Relaxed structures: Ta5W2C7

Hydrostatic pressure was applied to Ta5W2C7. The atoms and the lattice relaxed at each pressure.

Ta5W2C7 (R-3m), unstable to distortion according to a learned potential, relaxed in r2SCAN+D3(BJ)-ATM:
{"group": "R-3m", "cell": {"a": 3.131, "c": 53.637}, "sites": [["C", "3a", 0, 0, 0], ["C", "6c", 0, 0, 0.1426], ["C", "6c", 0, 0, 0.2871], ["C", "6c", 0, 0, 0.4276], ["Ta", "3b", 0, 0, 0.5], ["Ta", "6c", 0, 0, 0.07], ["Ta", "6c", 0, 0, 0.2145], ["W", "6c", 0, 0, 0.3576]]}

Ta5W2C7 (R-3m), at 2.5 GPa, relaxed in r2SCAN:
{"group": "R-3m", "cell": {"a": 3.129, "c": 53.603}, "sites": [["C", "3a", 0, 0, 0], ["C", "6c", 0, 0, 0.1426], ["C", "6c", 0, 0, 0.2871], ["C", "6c", 0, 0, 0.4276], ["Ta", "3b", 0, 0, 0.5], ["Ta", "6c", 0, 0, 0.07], ["Ta", "6c", 0, 0, 0.2145], ["W", "6c", 0, 0, 0.3576]]}

Ta5W2C7 (R-3m), at 2.5 GPa, relaxed in PBE:
{"group": "R-3m", "cell": {"a": 3.139, "c": 53.75}, "sites": [["C", "3a", 0, 0, 0], ["C", "6c", 0, 0, 0.1426], ["C", "6c", 0, 0, 0.2872], ["C", "6c", 0, 0, 0.4276], ["Ta", "3b", 0, 0, 0.5], ["Ta", "6c", 0, 0, 0.0701], ["Ta", "6c", 0, 0, 0.2146], ["W", "6c", 0, 0, 0.3574]]}

Ta5W2C7 (R-3m), at 5 GPa, relaxed in r2SCAN:
{"group": "R-3m", "cell": {"a": 3.122, "c": 53.48}, "sites": [["C", "3a", 0, 0, 0], ["C", "6c", 0, 0, 0.1426], ["C", "6c", 0, 0, 0.2871], ["C", "6c", 0, 0, 0.4276], ["Ta", "3b", 0, 0, 0.5], ["Ta", "6c", 0, 0, 0.0701], ["Ta", "6c", 0, 0, 0.2145], ["W", "6c", 0, 0, 0.3575]]}

Ta5W2C7 (R-3m), at 5 GPa, relaxed in PBE:
{"group": "R-3m", "cell": {"a": 3.132, "c": 53.622}, "sites": [["C", "3a", 0, 0, 0], ["C", "6c", 0, 0, 0.1426], ["C", "6c", 0, 0, 0.2871], ["C", "6c", 0, 0, 0.4276], ["Ta", "3b", 0, 0, 0.5], ["Ta", "6c", 0, 0, 0.0701], ["Ta", "6c", 0, 0, 0.2146], ["W", "6c", 0, 0, 0.3574]]}

Ta5W2C7 (R-3m), at 10 GPa, relaxed in r2SCAN:
{"group": "R-3m", "cell": {"a": 3.108, "c": 53.245}, "sites": [["C", "3a", 0, 0, 0], ["C", "6c", 0, 0, 0.1426], ["C", "6c", 0, 0, 0.2871], ["C", "6c", 0, 0, 0.4276], ["Ta", "3b", 0, 0, 0.5], ["Ta", "6c", 0, 0, 0.0701], ["Ta", "6c", 0, 0, 0.2146], ["W", "6c", 0, 0, 0.3575]]}

Ta5W2C7 (R-3m), at 10 GPa, relaxed in PBE:
{"group": "R-3m", "cell": {"a": 3.117, "c": 53.378}, "sites": [["C", "3a", 0, 0, 0], ["C", "6c", 0, 0, 0.1426], ["C", "6c", 0, 0, 0.2871], ["C", "6c", 0, 0, 0.4276], ["Ta", "3b", 0, 0, 0.5], ["Ta", "6c", 0, 0, 0.0702], ["Ta", "6c", 0, 0, 0.2146], ["W", "6c", 0, 0, 0.3573]]}

Ta5W2C7 (R-3m), at 10 GPa, relaxed in r2SCAN+D3(BJ)-ATM:
{"group": "R-3m", "cell": {"a": 3.103, "c": 53.16}, "sites": [["C", "3a", 0, 0, 0], ["C", "6c", 0, 0, 0.1426], ["C", "6c", 0, 0, 0.2871], ["C", "6c", 0, 0, 0.4276], ["Ta", "3b", 0, 0, 0.5], ["Ta", "6c", 0, 0, 0.0701], ["Ta", "6c", 0, 0, 0.2146], ["W", "6c", 0, 0, 0.3575]]}
